Relaxed structures: NaSH

The crystal structure of NaSH was changed from Pbcm to R3m, P21/m or P4/nmm. The composition was held, and the atoms and the lattice relaxed within each structure's symmetry.

NaSH (Pbcm), relaxed in PBE+D3(BJ) (Quantum ESPRESSO):
{"group": "Pbcm", "cell": {"a": 3.701, "b": 7.083, "c": 7.403}, "sites": [["H", "4d", 0.3978, 0.0252, 0.25], ["Na", "4c", 0.2126, 0.75, 0], ["S", "4d", 0.2732, 0.0612, 0.75]]}

NaSH (R3m), relaxed in PBE+D3(BJ) (Quantum ESPRESSO):
{"group": "R3m", "cell": {"a": 4.4, "c": 8.759}, "sites": [["H", "3a", 0, 0, 0.638], ["Na", "3a", 0, 0, 0.9924], ["S", "3a", 0, 0, 0.4829]]}

NaSH (P21/m), relaxed in PBE+D3(BJ) (Quantum ESPRESSO):
{"group": "P2_1/m", "cell": {"a": 3.827, "b": 4.445, "c": 5.853, "beta": 100.14}, "sites": [["H", "2e", 0.0626, 0.25, 0.3963], ["Na", "2e", 0.2608, 0.75, 0.2332], ["S", "2e", 0.2572, 0.75, 0.7477]]}

NaSH (P4/nmm), unstable to distortion according to a learned potential, relaxed in PBE+D3(BJ) (Quantum ESPRESSO):
{"group": "P4/nmm", "origin": 2, "cell": {"a": 5.287, "c": 3.833}, "sites": [["H", "2c", 0.25, 0.25, 0.6005], ["Na", "2a", 0.25, 0.75, 0], ["S", "2c", 0.25, 0.25, 0.2476]]}
